Relaxed structures: MnPt2Zn8

Films of MnPt2Zn8 were cut with (001) or (010) faces. Each has the bulk's composition, and bare surfaces. Indices refer to the conventional cell of the ordered crystal (Immm). The in-plane lattice was held at the bulk's, and all atoms relaxed.

MnPt2Zn8 (Immm), spin-polarized, not the ground state, relaxed in PBEsol:
{"group": "Immm", "cell": {"a": 4.215, "b": 6.981, "c": 10.538}, "sites": [["Mn", "2a", 0, 0, 0], ["Pt", "4i", 0, 0, 0.2798], ["Zn", "4h", 0, 0.186, 0.5], ["Zn", "4j", 0, 0.5, 0.3618], ["Zn", "8l", 0, 0.3048, 0.1405]]}

MnPt2Zn8 (Immm), spin-polarized, not the ground state, relaxed in r2SCAN+rVV10:
{"group": "Immm", "cell": {"a": 4.256, "b": 7.058, "c": 10.497}, "sites": [["Mn", "2a", 0, 0, 0], ["Pt", "4i", 0, 0, 0.2787], ["Zn", "4h", 0, 0.1843, 0.5], ["Zn", "4j", 0, 0.5, 0.3612], ["Zn", "8l", 0, 0.3076, 0.1426]]}

The (001) surface of MnPt2Zn8 (Immm), 10.5 Å film, spin-polarized, not the ground state, relaxed in r2SCAN:
22
Lattice="7.1186 0 0 0 4.2716 0 0 0 22.9093" pbc="T T F"
Pt 0 0 6.8
Zn 1.424 2.136 7.143
Zn 5.694 2.136 7.143
Zn 3.559 0 7.184
Zn 1.481 0 8.806
Zn 5.638 0 8.806
Mn 3.559 2.136 8.766
Zn 1.42 2.136 10.335
Zn 5.699 2.136 10.335
Zn 3.559 0 10.366
Pt 0 0 11.005
Pt 3.559 2.136 11.905
Zn 0 2.136 12.544
Zn 2.14 0 12.575
Zn 4.979 0 12.575
Mn 0 0 14.143
Zn 2.078 2.136 14.104
Zn 5.04 2.136 14.104
Zn 0 2.136 15.725
Zn 2.135 0 15.766
Zn 4.983 0 15.766
Pt 3.559 2.136 16.109

The (001) surface of MnPt2Zn8 (Immm), 10.5 Å film, spin-polarized, not the ground state, relaxed in PBEsol:
22
Lattice="6.9815 0 0 0 4.2153 0 0 0 22.9093" pbc="T T F"
Pt 0 0 6.773
Zn 1.452 2.108 7.163
Zn 5.53 2.108 7.163
Zn 3.491 0 7.256
Zn 1.429 0 8.817
Zn 5.552 0 8.817
Mn 3.491 2.108 8.772
Zn 3.491 0 10.347
Zn 1.404 2.108 10.312
Zn 5.577 2.108 10.312
Pt 0 0 11.02
Pt 3.491 2.108 11.889
Zn 2.087 0 12.597
Zn 4.895 0 12.597
Zn 0 2.108 12.563
Mn 0 0 14.137
Zn 2.061 2.108 14.093
Zn 4.92 2.108 14.093
Zn 2.039 0 15.746
Zn 4.942 0 15.746
Zn 0 2.108 15.653
Pt 3.491 2.108 16.137

The (001) surface of MnPt2Zn8 (Immm), 10.5 Å film, spin-polarized, not the ground state, relaxed in r2SCAN+rVV10:
22
Lattice="7.0575 0 0 0 4.256 0 0 0 22.9093" pbc="T T F"
Pt 0 0 6.798
Zn 1.422 2.128 7.148
Zn 5.636 2.128 7.148
Zn 3.529 0 7.187
Zn 1.466 0 8.809
Zn 5.591 0 8.809
Mn 3.529 2.128 8.776
Zn 1.403 2.128 10.329
Zn 5.655 2.128 10.329
Zn 3.529 0 10.368
Pt 0 0 11.009
Pt 3.529 2.128 11.9
Zn 0 2.128 12.541
Zn 2.126 0 12.58
Zn 4.932 0 12.58
Mn 0 0 14.133
Zn 2.062 2.128 14.1
Zn 4.995 2.128 14.1
Zn 0 2.128 15.722
Zn 2.107 0 15.761
Zn 4.95 0 15.761
Pt 3.529 2.128 16.112

The (010) surface of MnPt2Zn8 (Immm), 10.5 Å film, spin-polarized, not the ground state, relaxed in r2SCAN:
33
Lattice="4.2716 0 0 0 10.5251 0 0 0 22.7075" pbc="T T F"
Zn 2.136 0 6.49
Zn 0 1.347 6.547
Zn 0 9.178 6.547
Zn 0 3.816 7.555
Zn 0 6.709 7.555
Pt 2.136 2.38 7.679
Pt 2.136 8.145 7.679
Mn 2.136 5.263 7.792
Zn 2.136 0 9.1
Zn 0 1.576 9.183
Zn 0 8.949 9.183
Zn 2.136 3.702 9.934
Zn 2.136 6.823 9.934
Zn 0 5.263 10
Mn 0 0 11.354
Zn 2.136 1.446 11.354
Pt 0 2.962 11.354
Pt 0 7.563 11.354
Zn 2.136 9.079 11.354
Zn 0 5.263 12.707
Zn 2.136 3.702 12.773
Zn 2.136 6.823 12.773
Zn 0 1.576 13.525
Zn 0 8.949 13.525
Zn 2.136 0 13.608
Mn 2.136 5.263 14.915
Pt 2.136 2.38 15.029
Pt 2.136 8.145 15.029
Zn 0 3.816 15.153
Zn 0 6.709 15.153
Zn 2.136 0 16.218
Zn 0 1.347 16.161
Zn 0 9.178 16.161

The (010) surface of MnPt2Zn8 (Immm), 10.5 Å film, spin-polarized, not the ground state, relaxed in PBEsol:
33
Lattice="4.2153 0 0 0 10.5383 0 0 0 22.7075" pbc="T T F"
Zn 2.108 0 6.565
Zn 0 1.37 6.596
Zn 0 9.168 6.596
Zn 0 3.873 7.553
Zn 0 6.665 7.553
Pt 2.108 2.404 7.722
Pt 2.108 8.134 7.722
Mn 2.108 5.269 7.924
Zn 2.108 0 9.146
Zn 0 1.57 9.209
Zn 0 8.969 9.209
Zn 2.108 3.705 9.964
Zn 0 5.269 10
Zn 2.108 6.834 9.964
Mn 0 0 11.354
Zn 2.108 1.43 11.354
Pt 0 2.962 11.354
Pt 0 7.577 11.354
Zn 2.108 9.108 11.354
Zn 2.108 3.705 12.744
Zn 0 5.269 12.707
Zn 2.108 6.834 12.744
Zn 0 1.57 13.498
Zn 0 8.969 13.498
Zn 2.108 0 13.561
Mn 2.108 5.269 14.783
Pt 2.108 2.404 14.986
Pt 2.108 8.134 14.986
Zn 0 3.873 15.154
Zn 0 6.665 15.154
Zn 2.108 0 16.143
Zn 0 1.37 16.112
Zn 0 9.168 16.112

The (010) surface of MnPt2Zn8 (Immm), 10.5 Å film, spin-polarized, not the ground state, relaxed in r2SCAN+rVV10:
33
Lattice="4.256 0 0 0 10.4976 0 0 0 22.7075" pbc="T T F"
Zn 2.128 0 6.52
Zn 0 1.348 6.569
Zn 0 9.149 6.569
Zn 0 3.804 7.602
Zn 0 6.694 7.602
Pt 2.128 2.37 7.708
Pt 2.128 8.128 7.708
Mn 2.128 5.249 7.808
Zn 2.128 0 9.119
Zn 0 1.557 9.195
Zn 0 8.94 9.195
Zn 2.128 3.697 9.948
Zn 2.128 6.8 9.948
Zn 0 5.249 10.009
Mn 0 0 11.354
Zn 2.128 1.441 11.354
Pt 0 2.952 11.354
Pt 0 7.546 11.354
Zn 2.128 9.057 11.354
Zn 0 5.249 12.698
Zn 2.128 3.697 12.76
Zn 2.128 6.8 12.76
Zn 0 1.557 13.513
Zn 0 8.94 13.513
Zn 2.128 0 13.588
Mn 2.128 5.249 14.899
Pt 2.128 2.37 15
Pt 2.128 8.128 15
Zn 0 3.804 15.105
Zn 0 6.694 15.105
Zn 0 1.348 16.139
Zn 0 9.149 16.139
Zn 2.128 0 16.188
